Relaxed structures from a DFT study of Sn on Pb's site in Pb2ZrTiO6 (R3m)

They can include metastable forms and reference structures, such as a clean host or a free molecule. Learned potentials proposed many of the starting structures, and made any amorphous part.

A periodic cell (36 O, 11 Pb, 1 Sn, 6 Ti and 6 Zr atoms, charge +1, net moment 1 μB), relaxed in HSE06:
60
Lattice="5.7339 -6.621 -4.7477 -2.867 8.2762 -4.7477 5.7339 6.621 4.7477" pbc="T T T"
O 3.113 0.174 -7.784
O 4.235 2.568 -7.598
Ti 2.862 1.669 -6.16
O 5.665 -1.67 -5.289
O 4.311 0.871 -5.318
O 2.796 3.286 -5.293
O 4.307 5.772 -5.321
O 7.16 5.838 -5.304
O 1.378 5.875 -5.25
Pb 5.761 3.327 -4.752
Pb 3.028 8.228 -4.772
Sn -2.51 8.336 -4.421
Zr 2.868 4.946 -3.877
Zr 8.615 4.944 -3.912
Zr 5.646 0.016 -3.838
O 7.382 8.972 -3.033
O 7.139 -0.943 -2.896
O 5.842 1.776 -2.889
O 4.377 4.057 -2.888
O 7.083 4.173 -2.858
O 2.975 6.699 -2.879
O 1.515 8.98 -2.858
O 4.253 9.102 -2.863
O 4.114 -0.765 -2.782
O 1.357 4.114 -2.832
Pb 5.958 -3.247 -2.483
Pb 2.676 1.68 -2.41
Pb 8.539 1.657 -2.442
Pb 5.641 6.546 -2.436
Pb 0.069 6.596 -2.425
Ti 2.89 -1.715 -1.5
Ti 8.678 -1.646 -1.48
Ti -0.052 3.316 -1.468
Ti 5.717 3.299 -1.498
Ti 2.863 8.282 -1.484
O 8.447 0.009 -0.587
O 4.297 2.396 -0.602
O 9.996 2.485 -0.61
O 5.665 4.948 -0.588
O 1.48 7.368 -0.566
O 7.207 7.396 -0.611
O 4.306 7.459 -0.573
O 4.316 12.261 -0.643
O 2.442 -0.063 -0.462
O 1.362 2.482 -0.516
O 7.157 2.544 -0.544
O 2.816 9.888 -0.536
Pb 8.522 4.931 -0.027
Pb 2.76 5.064 -0.033
Pb 5.715 9.935 0.003
Zr 8.67 1.63 0.85
Zr 3.005 1.712 0.889
Zr 5.676 6.607 0.882
O 7.147 5.623 1.821
O 2.841 3.414 1.894
O 8.634 3.397 1.862
O 4.119 5.804 1.867
O 5.813 8.363 1.855
O 4.379 10.685 1.852
Pb 5.909 3.339 2.262

A periodic cell (36 O, 11 Pb, 1 Sn, 6 Ti and 6 Zr atoms), relaxed in HSE06:
60
Lattice="5.7339 -6.621 -4.7477 -2.867 8.2762 -4.7477 5.7339 6.621 4.7477" pbc="T T T"
Sn 2.871 1.665 -9.262
O 4.19 2.424 -7.675
Ti 2.862 1.649 -6.185
O 5.728 -1.654 -5.338
O 4.287 0.831 -5.328
O 2.864 3.299 -5.328
O 1.436 5.8 -5.328
O 4.301 5.787 -5.328
O 7.135 5.755 -5.328
Pb 2.877 8.262 -4.753
Pb 2.88 -1.674 -4.747
Pb 5.749 3.332 -4.744
Zr 5.739 0.004 -3.864
Zr 2.869 4.959 -3.87
Zr 8.598 4.96 -3.875
O 4.219 -0.891 -2.891
O 7.227 -0.908 -2.882
O 5.727 1.75 -2.875
O 1.337 4.107 -2.888
O 4.384 4.091 -2.878
O 7.088 4.086 -2.873
O 2.872 6.712 -2.881
O 8.607 6.745 -2.92
O 1.51 9.045 -2.868
O 4.225 9.047 -2.868
O 7.264 9.025 -2.922
Pb 5.775 -3.256 -2.426
Pb 2.87 1.647 -2.398
Pb 8.629 1.674 -2.405
Pb 0.036 6.588 -2.412
Pb 5.688 6.619 -2.393
Ti 2.874 -1.655 -1.481
Ti 8.612 -1.649 -1.481
Ti 0.006 3.298 -1.482
Ti 5.737 3.313 -1.483
Ti 2.866 8.282 -1.481
O 2.908 -0.005 -0.592
O 8.547 -0.007 -0.59
O 1.441 2.516 -0.585
O 4.304 2.485 -0.574
O 7.154 2.49 -0.568
O 10.019 2.515 -0.582
O 5.72 4.961 -0.575
O 1.442 7.442 -0.575
O 4.291 7.444 -0.572
O 7.174 7.443 -0.569
O 2.864 9.918 -0.567
O 4.331 12.371 -0.581
Pb 2.861 4.957 -0.005
Pb 5.717 9.954 -0.002
Zr 2.891 1.654 0.877
Zr 8.59 1.655 0.874
Zr 5.731 6.619 0.915
O 2.842 3.391 1.866
O 8.603 3.395 1.864
O 4.2 5.72 1.861
O 7.25 5.717 1.861
O 5.72 8.39 1.855
O 4.371 10.717 1.864
Pb 5.759 3.362 2.339

A periodic cell (36 O, 11 Pb, 1 Sn, 6 Ti and 6 Zr atoms, charge +2), relaxed in DD-RSH-CAM:
60
Lattice="5.7339 -6.621 -4.7477 -2.867 8.2762 -4.7477 5.7339 6.621 4.7477" pbc="T T T"
Sn 3.051 2.031 -9.097
O 4.118 2.751 -7.551
Ti 2.808 1.719 -6.11
O 4.277 0.871 -5.349
O 4.248 5.766 -5.279
O 7.117 5.781 -5.322
O 5.616 -1.764 -5.194
O 2.698 3.261 -5.168
O 1.307 5.918 -5.229
Pb -0.011 3.297 -4.694
Pb 5.846 3.365 -4.74
Pb 2.931 8.173 -4.743
Zr 8.66 4.972 -3.883
Zr 5.554 0.012 -3.84
Zr 2.878 4.935 -3.811
O 8.764 6.926 -3.241
O 7.117 -0.888 -2.883
O 0.219 1.718 -2.906
O 5.9 1.78 -2.872
O 7.08 4.228 -2.878
O 2.888 6.707 -2.851
O 1.396 8.941 -2.864
O 7.254 8.943 -2.865
O 4.367 4.066 -2.785
O 1.274 4.182 -2.79
O 4.19 9.1 -2.841
O 4.091 -0.716 -2.698
Pb 8.369 1.588 -2.465
Pb 0.108 6.75 -2.456
Pb 5.873 -3.16 -2.425
Pb 2.604 1.538 -2.409
Pb 5.719 6.557 -2.403
Ti 2.818 -1.832 -1.581
Ti 8.641 -1.65 -1.45
Ti 5.665 3.302 -1.498
Ti 0.079 3.361 -1.468
Ti 2.85 8.264 -1.456
O 4.294 12.186 -0.675
O 7.336 2.585 -0.58
O 1.586 2.711 -0.564
O 5.748 4.925 -0.559
O 7.212 7.326 -0.605
O 1.441 7.364 -0.569
O 8.423 -0.036 -0.521
O 2.065 0.089 -0.456
O 4.425 2.372 -0.509
O 4.274 7.461 -0.54
O 2.732 9.881 -0.529
O 10.537 1.887 -0.422
Pb 8.338 4.928 -0.095
Pb 2.681 5.077 -0.009
Zr 8.58 1.583 0.891
Zr 2.946 1.785 0.879
Zr 5.625 6.589 0.91
O 7.139 5.596 1.813
O 8.691 3.399 1.863
O 2.824 3.454 1.917
O 4.14 5.789 1.962
O 4.31 10.611 1.965
Pb 5.716 3.337 2.331

A periodic cell (36 O, 11 Pb, 1 Sn, 6 Ti and 6 Zr atoms, charge +1, net moment 1 μB), relaxed in DD-RSH-CAM:
60
Lattice="5.7339 -6.621 -4.7477 -2.867 8.2762 -4.7477 5.7339 6.621 4.7477" pbc="T T T"
O 3.081 0.164 -7.787
O 4.274 2.517 -7.61
Ti 2.861 1.674 -6.164
O 5.698 -1.662 -5.316
O 4.289 0.849 -5.325
O 2.847 3.292 -5.311
O 1.364 5.841 -5.269
O 4.287 5.81 -5.331
O 7.144 5.805 -5.315
Pb -0.01 3.316 -4.719
Pb 5.757 3.334 -4.722
Pb 3.055 8.232 -4.745
Sn -2.478 8.312 -4.421
Zr 8.613 4.938 -3.916
Zr 2.867 4.951 -3.874
Zr 5.626 0.019 -3.835
O 7.423 9.005 -3.049
O 7.147 -0.911 -2.911
O 5.783 1.777 -2.889
O 4.401 4.102 -2.89
O 7.107 4.118 -2.871
O 2.93 6.702 -2.88
O 1.554 9.029 -2.862
O 4.285 9.05 -2.882
O 4.125 -0.823 -2.796
O 1.372 4.073 -2.846
Pb 5.969 -3.234 -2.459
Pb 2.638 1.683 -2.375
Pb 8.52 1.667 -2.411
Pb 5.635 6.543 -2.409
Pb 0.062 6.596 -2.381
Ti 2.89 -1.717 -1.497
Ti 8.682 -1.649 -1.476
Ti -0.058 3.318 -1.469
Ti 5.709 3.292 -1.496
Ti 2.861 8.281 -1.487
O 8.486 0.014 -0.602
O 4.277 2.437 -0.601
O 7.137 2.506 -0.565
O 9.966 2.529 -0.622
O 5.715 4.946 -0.598
O 1.466 7.41 -0.576
O 4.291 7.417 -0.589
O 7.192 7.436 -0.619
O 2.878 9.893 -0.56
O 4.297 12.301 -0.646
O 2.476 -0.054 -0.475
O 1.341 2.465 -0.528
Pb 8.501 4.928 0
Pb 2.739 5.075 -0.009
Zr 8.692 1.622 0.853
Zr 3.018 1.723 0.902
Zr 5.665 6.604 0.888
O 7.158 5.654 1.818
O 4.398 10.705 1.844
O 2.794 3.417 1.899
O 8.57 3.389 1.868
O 4.133 5.76 1.869
O 5.778 8.359 1.858
Pb 5.922 3.339 2.283

A periodic cell (36 O, 11 Pb, 1 Sn, 6 Ti and 6 Zr atoms), relaxed in DD-RSH-CAM:
60
Lattice="5.7339 -6.621 -4.7477 -2.867 8.2762 -4.7477 5.7339 6.621 4.7477" pbc="T T T"
Sn 2.871 1.664 -9.242
O 4.19 2.423 -7.68
Ti 2.863 1.65 -6.185
O 5.729 -1.656 -5.347
O 4.284 0.831 -5.335
O 2.866 3.295 -5.333
O 1.434 5.8 -5.337
O 4.302 5.787 -5.338
O 7.133 5.755 -5.338
Pb 2.88 -1.673 -4.728
Pb -0.017 3.333 -4.731
Pb 5.748 3.332 -4.724
Pb 2.877 8.261 -4.733
Zr 5.739 0.005 -3.859
Zr 2.869 4.959 -3.865
Zr 8.597 4.96 -3.872
O 4.219 -0.893 -2.896
O 7.229 -0.907 -2.889
O 5.727 1.752 -2.881
O 1.335 4.106 -2.894
O 4.386 4.091 -2.883
O 7.086 4.085 -2.88
O 2.871 6.713 -2.887
O 8.605 6.746 -2.926
O 1.513 9.045 -2.876
O 4.224 9.046 -2.875
O 7.267 9.027 -2.927
Pb 5.774 -3.258 -2.401
Pb 2.868 1.647 -2.374
Pb 8.628 1.672 -2.382
Pb 0.034 6.589 -2.388
Pb 5.689 6.618 -2.367
Ti 2.875 -1.656 -1.484
Ti 8.611 -1.65 -1.483
Ti 0.006 3.3 -1.485
Ti 5.737 3.312 -1.486
Ti 2.865 8.283 -1.484
O 2.911 -0.009 -0.601
O 8.548 -0.01 -0.597
O 1.439 2.519 -0.596
O 4.305 2.485 -0.583
O 7.153 2.49 -0.578
O 10.019 2.518 -0.593
O 5.721 4.956 -0.583
O 1.443 7.443 -0.585
O 4.289 7.446 -0.582
O 7.177 7.446 -0.576
O 2.864 9.916 -0.576
O 4.333 12.372 -0.592
Pb 2.86 4.957 0.014
Zr 2.891 1.655 0.88
Zr 8.59 1.655 0.877
Zr 5.731 6.619 0.921
O 2.843 3.393 1.857
O 8.602 3.396 1.855
O 4.199 5.72 1.858
O 7.252 5.718 1.856
O 5.719 8.391 1.851
O 4.372 10.718 1.855
Pb 5.759 3.361 2.363

A periodic cell (36 O, 12 Pb, 6 Ti and 6 Zr atoms), relaxed in DD-RSH-CAM:
60
Lattice="5.7339 -6.621 -4.7477 -2.867 8.2762 -4.7477 5.7339 6.621 4.7477" pbc="T T T"
Pb 2.866 1.682 -9.474
O 4.185 2.443 -7.642
Ti 2.883 1.662 -6.233
O 5.762 -1.666 -5.32
O 4.3 0.85 -5.329
O 2.847 3.313 -5.33
O 1.396 5.81 -5.312
O 4.283 5.802 -5.329
O 7.129 5.802 -5.322
Pb 0.069 3.305 -4.718
Pb 5.808 3.335 -4.725
Pb 2.876 8.254 -4.726
Zr 8.649 4.98 -3.858
Zr 5.668 0.009 -3.848
Zr 2.9 4.949 -3.841
O 4.176 -0.869 -2.86
O 7.203 -0.883 -2.893
O 5.787 1.76 -2.864
O 1.36 4.095 -2.891
O 4.418 4.101 -2.857
O 7.119 4.094 -2.91
O 2.85 6.716 -2.887
O 8.567 6.72 -2.876
O 1.461 9.005 -2.878
O 7.216 9.047 -2.879
O 4.174 9.079 -2.887
Pb 5.815 -3.301 -2.385
Pb 2.657 1.549 -2.436
Pb 8.493 1.719 -2.391
Pb 5.837 6.6 -2.397
Pb 0.098 6.698 -2.391
Ti 2.889 -1.676 -1.487
Ti 8.608 -1.635 -1.481
Ti -0.042 3.332 -1.476
Ti 5.666 3.291 -1.483
Ti 2.89 8.282 -1.489
O 2.812 -0.01 -0.594
O 8.544 0 -0.574
O 1.411 2.482 -0.586
O 7.176 2.516 -0.591
O 10.042 2.484 -0.57
O 5.781 4.975 -0.587
O 1.445 7.442 -0.578
O 4.29 7.471 -0.578
O 7.185 7.464 -0.579
O 2.829 9.928 -0.597
O 4.283 12.408 -0.593
O 4.333 2.495 -0.527
Pb 8.479 4.948 0.008
Pb 2.748 4.968 0.019
Zr 2.866 1.663 0.871
Zr 8.591 1.657 0.891
Zr 5.654 6.607 0.873
O 7.222 5.787 1.845
O 2.796 3.4 1.867
O 8.529 3.421 1.863
O 4.174 5.732 1.878
O 5.803 8.36 1.861
O 4.387 10.673 1.879
Pb 5.755 3.316 2.363
